Relaxed structures: Ti2VCN2

Films of Ti2VCN2 with (11-20) faces were cut to different thicknesses. Each has the bulk's composition, and bare surfaces. The in-plane lattice was held at the bulk's, and all atoms relaxed.

The (11-20) surface of Ti2VCN2 (P3m1), 4.4 Å film, relaxed in PBEsol:
18
Lattice="7.231 0 0 0 5.1275 0 0 0 15.9603" pbc="T T F"
N 6.041 0.899 6.518
N 3.638 2.579 6.521
C 1.097 4.195 6.454
Ti 2.432 0.898 6.607
Ti 4.879 4.327 6.629
V 7.18 2.514 6.75
N 3.624 0.022 7.98
C 1.194 1.66 7.98
Ti 4.817 1.745 7.98
Ti 2.43 3.413 7.98
N 6.024 3.448 7.98
V 0.074 5.035 7.98
V 7.18 2.514 9.21
Ti 4.879 4.327 9.331
Ti 2.432 0.898 9.354
N 6.041 0.899 9.442
N 3.638 2.579 9.439
C 1.097 4.195 9.506

The (11-20) surface of Ti2VCN2 (P3m1), 5.9 Å film, relaxed in PBEsol:
24
Lattice="7.231 0 0 0 5.1275 0 0 0 17.4404" pbc="T T F"
N 6.041 0.893 6.544
N 3.66 2.57 6.532
C 1.1 4.205 6.471
Ti 2.421 0.892 6.617
Ti 4.872 4.276 6.633
V 7.19 2.553 6.798
N 3.623 0.011 7.903
Ti 4.831 1.711 7.923
Ti 2.403 3.419 7.909
V 0.035 5.112 7.862
C 1.183 1.689 7.966
N 6.028 3.434 7.969
Ti 2.403 0.855 9.531
N 6.028 0.871 9.472
N 3.623 2.575 9.538
C 1.183 4.253 9.474
Ti 4.831 4.275 9.518
V 0.035 2.549 9.578
V 7.19 5.117 10.643
Ti 4.872 1.712 10.808
Ti 2.421 3.456 10.824
N 3.66 0.006 10.908
N 6.041 3.456 10.897
C 1.1 1.642 10.97

The (11-20) surface of Ti2VCN2 (P3m1), 7.4 Å film, relaxed in PBEsol:
30
Lattice="7.231 0 0 0 5.1275 0 0 0 18.9206" pbc="T T F"
N 6.036 0.883 6.515
N 3.637 2.549 6.544
C 1.134 4.226 6.465
Ti 2.434 0.878 6.623
Ti 4.883 4.317 6.641
V 7.163 2.498 6.782
V 0.057 5.045 7.813
Ti 4.849 1.737 7.917
Ti 2.418 3.401 7.902
N 3.631 0.014 7.952
C 1.154 1.686 7.966
N 6.041 3.441 7.974
Ti 2.373 0.836 9.46
N 5.979 0.872 9.46
N 3.613 2.597 9.46
V 0.001 2.666 9.46
C 1.152 4.268 9.46
Ti 4.854 4.321 9.46
N 6.041 3.441 10.946
N 3.631 0.014 10.968
C 1.154 1.686 10.955
Ti 4.849 1.737 11.004
Ti 2.418 3.401 11.019
V 0.057 5.045 11.107
V 7.163 2.498 12.138
Ti 2.434 0.878 12.298
Ti 4.883 4.317 12.279
N 6.036 0.883 12.406
N 3.637 2.549 12.376
C 1.134 4.226 12.456

The (11-20) surface of Ti2VCN2 (P3m1), 8.9 Å film, relaxed in PBEsol:
36
Lattice="7.231 0 0 0 5.1275 0 0 0 20.4007" pbc="T T F"
N 6.04 0.895 6.53
N 3.656 2.562 6.53
C 1.118 4.212 6.457
Ti 2.433 0.888 6.61
Ti 4.872 4.29 6.631
V 7.168 2.517 6.779
V 0.064 5.061 7.824
N 3.625 0.011 7.94
Ti 4.835 1.722 7.917
Ti 2.411 3.409 7.905
C 1.173 1.683 7.963
N 6.033 3.436 7.975
V 0.009 2.586 9.432
C 1.141 4.274 9.449
Ti 4.858 4.31 9.443
Ti 2.365 0.843 9.458
N 6.027 0.865 9.485
N 3.634 2.582 9.476
N 3.634 0.019 10.925
Ti 2.365 3.407 10.943
N 6.027 3.429 10.916
V 0.009 0.023 10.969
C 1.141 1.71 10.952
Ti 4.858 1.747 10.958
N 6.033 0.872 12.426
C 1.173 4.247 12.438
Ti 2.411 0.845 12.496
N 3.625 2.575 12.461
Ti 4.835 4.286 12.483
V 0.064 2.498 12.576
V 7.168 5.081 13.622
Ti 4.872 1.726 13.769
Ti 2.433 3.452 13.791
C 1.118 1.648 13.944
N 6.04 3.459 13.871
N 3.656 5.126 13.87
